Relaxed structures: RhPtPdSn

One point defect at a time was put into RhPtPdSn: Pt-on-Sn antisite; Pd-on-Pt antisite. The perfect cell has 32 atoms. Its lattice was held, and the atoms relaxed.

A neutral Pt-on-Sn antisite in RhPtPdSn (Pmmm), 32-atom cell, relaxed in r2SCAN:
{"group": "Fmmm", "cell": {"a": 8.13, "b": 15.669, "c": 15.851}, "sites": [["Pd", "16j", 0.25, 0.25, 0.124], ["Pd", "16n", 0.2468, 0, 0.3752], ["Pt", "4b", 0, 0, 0.5], ["Pt", "16k", 0.25, 0.1252, 0.25], ["Pt", "16o", 0.2453, 0.1232, 0.5], ["Rh", "16m", 0, 0.124, 0.1241], ["Rh", "16m", 0, 0.1256, 0.3746], ["Sn", "4a", 0, 0, 0], ["Sn", "8c", 0, 0.25, 0.25], ["Sn", "8h", 0, 0.2488, 0], ["Sn", "8i", 0, 0, 0.2496]]}

A neutral Pt-on-Sn antisite in RhPtPdSn (Pmmm), 32-atom cell, relaxed in PBEsol:
{"group": "Fmmm", "cell": {"a": 8.087, "b": 15.608, "c": 15.729}, "sites": [["Pd", "16j", 0.25, 0.25, 0.1239], ["Pd", "16n", 0.2465, 0, 0.1248], ["Pt", "4a", 0, 0, 0], ["Pt", "16k", 0.25, 0.1253, 0.25], ["Pt", "16o", 0.2447, 0.123, 0], ["Rh", "16m", 0, 0.1241, 0.3759], ["Rh", "16m", 0, 0.1252, 0.125], ["Sn", "4b", 0, 0, 0.5], ["Sn", "8c", 0, 0.25, 0.25], ["Sn", "8h", 0, 0.2485, 0.5], ["Sn", "8i", 0, 0, 0.2506]]}

A neutral Pd-on-Pt antisite in RhPtPdSn (Pmmm), 32-atom cell, relaxed in r2SCAN:
{"group": "Fmmm", "cell": {"a": 8.13, "b": 15.669, "c": 15.851}, "sites": [["Pd", "4a", 0, 0, 0], ["Pd", "16m", 0, 0.1249, 0.3749], ["Pd", "16m", 0, 0.1251, 0.1246], ["Pt", "4b", 0, 0, 0.5], ["Pt", "8c", 0, 0.25, 0.25], ["Pt", "8h", 0, 0.2496, 0.5], ["Pt", "8i", 0, 0, 0.2492], ["Rh", "16j", 0.25, 0.25, 0.1251], ["Rh", "16n", 0.2492, 0, 0.3745], ["Sn", "16k", 0.25, 0.1251, 0.25], ["Sn", "16o", 0.2493, 0.1246, 0]]}

A neutral Pd-on-Pt antisite in RhPtPdSn (Pmmm), 32-atom cell, relaxed in PBEsol:
{"group": "Fmmm", "cell": {"a": 8.087, "b": 15.608, "c": 15.729}, "sites": [["Pd", "4b", 0, 0, 0.5], ["Pd", "16m", 0, 0.1249, 0.125], ["Pd", "16m", 0, 0.1251, 0.3753], ["Pt", "4a", 0, 0, 0], ["Pt", "8c", 0, 0.25, 0.25], ["Pt", "8h", 0, 0.2495, 0], ["Pt", "8i", 0, 0, 0.2507], ["Rh", "16j", 0.25, 0.25, 0.1249], ["Rh", "16n", 0.2493, 0, 0.1256], ["Sn", "16k", 0.25, 0.1252, 0.25], ["Sn", "16o", 0.2489, 0.1244, 0.5]]}
